Orthorhombic Nb3Mo3CuAl from first principles

This crystal was built from Nb3Mo3PtAl (Pmm2; itself made from Mo3Pt by substitution) by replacing Pt by Cu.

Method
VASP relaxed the cell in LDA, with PBE PAW potentials (Al, Cu, Nb_sv, Mo_sv), a 500 eV cutoff, Gaussian smearing of 0.1 eV. A copy was also relaxed with the machine-learned potential PET-OMat-S.

Computing times, on virtual CPUs of a shared server
Method | k-points | Work | Runs | Total CPU time
LDA (VASP) | 7×7×7 | 4 cells of 8 atoms, relaxed | 31 | 1.7 h
PET-OMat-S | n/a | 4 cells of 8 atoms, relaxed, with phonons and elastic constants | 246 | 1.6 min
This crystal was computed as one of a series. A total includes any relaxation, mostly from another method's geometry, and further runs for band edges, spin states, other properties or references, whose cells and meshes can differ.

The density of states is a broadened average over interpolated bands, and can be 20% or more from the value at the Fermi level itself.

Properties
Property | LDA | PET-OMat-S
Formation energy (eV/atom) | −0.038 | −0.023
Volume per atom (Å³) | 15.30 | 16.21
Bulk modulus (GPa) | n/a | 175
Density of states at E_F (states/eV per atom) | 1.05 | n/a

It has no band gap in LDA, and the states at the Fermi level are mainly Mo d and Nb d.

Stability
At 0 K, PET-OMat-S finds no imaginary vibration in a supercell of 64 atoms.

Structure
data_Nb3Mo3CuAl
_symmetry_space_group_name_H-M 'Pmm2'
_symmetry_Int_Tables_number 25
_cell_length_a 4.959
_cell_length_b 4.983
_cell_length_c 4.951
_cell_angle_alpha 90
_cell_angle_beta 90
_cell_angle_gamma 90
loop_
_atom_site_label
_atom_site_fract_x
_atom_site_fract_y
_atom_site_fract_z
Al1 0 0 0.9991
Nb1 0 0.5 0.2541
Nb2 0.5 0.2492 0.9941
Mo1 0 0.5 0.7537
Mo2 0.2473 0 0.5027
Cu1 0.5 0.5 0.4993